Relaxed structures: Hf2CrRh

One point defect at a time was put into Hf2CrRh: Cr vacancy; Hf vacancy. The perfect cell has 32 atoms. Its lattice was held, and the atoms relaxed.

Hf2CrRh (P4/mmm), spin-polarized, relaxed in r2SCAN+rVV10:
{"group": "P4/mmm", "cell": {"a": 3.207, "c": 6.499}, "sites": [["Cr", "1c", 0.5, 0.5, 0], ["Hf", "2g", 0, 0, 0.2471], ["Rh", "1d", 0.5, 0.5, 0.5]]}

A neutral Cr vacancy in Hf2CrRh (P4/mmm), 32-atom cell, spin-polarized, relaxed in r2SCAN:
{"group": "I4/mmm", "cell": {"a": 9.103, "c": 13.05}, "sites": [["Cr", "2b", 0, 0, 0.5], ["Cr", "4c", 0, 0.5, 0], ["Cr", "8h", 0.2437, 0.2437, 0.5], ["Hf", "16n", 0, 0.2448, 0.119], ["Hf", "16n", 0, 0.2517, 0.3737], ["Rh", "4d", 0, 0.5, 0.25], ["Rh", "4e", 0, 0, 0.2513], ["Rh", "8f", 0.25, 0.25, 0.25]]}

A neutral Cr vacancy in Hf2CrRh (P4/mmm), 32-atom cell, spin-polarized, relaxed in PBEsol:
{"group": "I4/mmm", "cell": {"a": 9.023, "c": 12.852}, "sites": [["Cr", "2b", 0, 0, 0.5], ["Cr", "4c", 0, 0.5, 0], ["Cr", "8h", 0.2452, 0.2452, 0.5], ["Hf", "16n", 0, 0.2459, 0.1185], ["Hf", "16n", 0, 0.2516, 0.3768], ["Rh", "4d", 0, 0.5, 0.25], ["Rh", "4e", 0, 0, 0.2516], ["Rh", "8f", 0.25, 0.25, 0.25]]}

A neutral Cr vacancy in Hf2CrRh (P4/mmm), 32-atom cell, spin-polarized, relaxed in r2SCAN+rVV10:
{"group": "I4/mmm", "cell": {"a": 9.072, "c": 12.998}, "sites": [["Cr", "2b", 0, 0, 0.5], ["Cr", "4c", 0, 0.5, 0], ["Cr", "8h", 0.2437, 0.2437, 0.5], ["Hf", "16n", 0, 0.2447, 0.1189], ["Hf", "16n", 0, 0.2518, 0.3738], ["Rh", "4d", 0, 0.5, 0.25], ["Rh", "4e", 0, 0, 0.2515], ["Rh", "8f", 0.25, 0.25, 0.25]]}

A neutral Hf vacancy in Hf2CrRh (P4/mmm), 32-atom cell, spin-polarized, relaxed in r2SCAN:
{"group": "I4mm", "cell": {"a": 9.103, "c": 13.05}, "sites": [["Cr", "8d", 0, 0.2511, 0.501], ["Cr", "8d", 0, 0.2581, 0.9984], ["Hf", "2a", 0, 0, 0.3684], ["Hf", "2a", 0, 0, 0.6217], ["Hf", "2a", 0, 0, 0.8797], ["Hf", "4b", 0, 0.5, 0.1249], ["Hf", "4b", 0, 0.5, 0.3736], ["Hf", "8c", 0.2458, 0.2458, 0.1259], ["Hf", "8c", 0.2489, 0.2489, 0.3764], ["Rh", "8d", 0, 0.2456, 0.7489], ["Rh", "8d", 0, 0.2536, 0.2523]]}

A neutral Hf vacancy in Hf2CrRh (P4/mmm), 32-atom cell, spin-polarized, relaxed in PBEsol:
{"group": "I4mm", "cell": {"a": 9.023, "c": 12.852}, "sites": [["Cr", "8d", 0, 0.2495, 0.5009], ["Cr", "8d", 0, 0.2587, 0.9979], ["Hf", "2a", 0, 0, 0.3709], ["Hf", "2a", 0, 0, 0.6215], ["Hf", "2a", 0, 0, 0.8852], ["Hf", "4b", 0, 0.5, 0.1222], ["Hf", "4b", 0, 0.5, 0.3753], ["Hf", "8c", 0.2441, 0.2441, 0.1235], ["Hf", "8c", 0.25, 0.25, 0.3782], ["Rh", "8d", 0, 0.246, 0.7489], ["Rh", "8d", 0, 0.2528, 0.252]]}

A neutral Hf vacancy in Hf2CrRh (P4/mmm), 32-atom cell, spin-polarized, relaxed in r2SCAN+rVV10:
{"group": "I4mm", "cell": {"a": 9.072, "c": 12.998}, "sites": [["Cr", "8d", 0, 0.251, 0.501], ["Cr", "8d", 0, 0.2578, 0.9985], ["Hf", "2a", 0, 0, 0.3686], ["Hf", "2a", 0, 0, 0.6217], ["Hf", "2a", 0, 0, 0.8802], ["Hf", "4b", 0, 0.5, 0.1249], ["Hf", "4b", 0, 0.5, 0.3737], ["Hf", "8c", 0.2455, 0.2455, 0.1257], ["Hf", "8c", 0.2489, 0.2489, 0.3765], ["Rh", "8d", 0, 0.2457, 0.7489], ["Rh", "8d", 0, 0.2531, 0.2521]]}
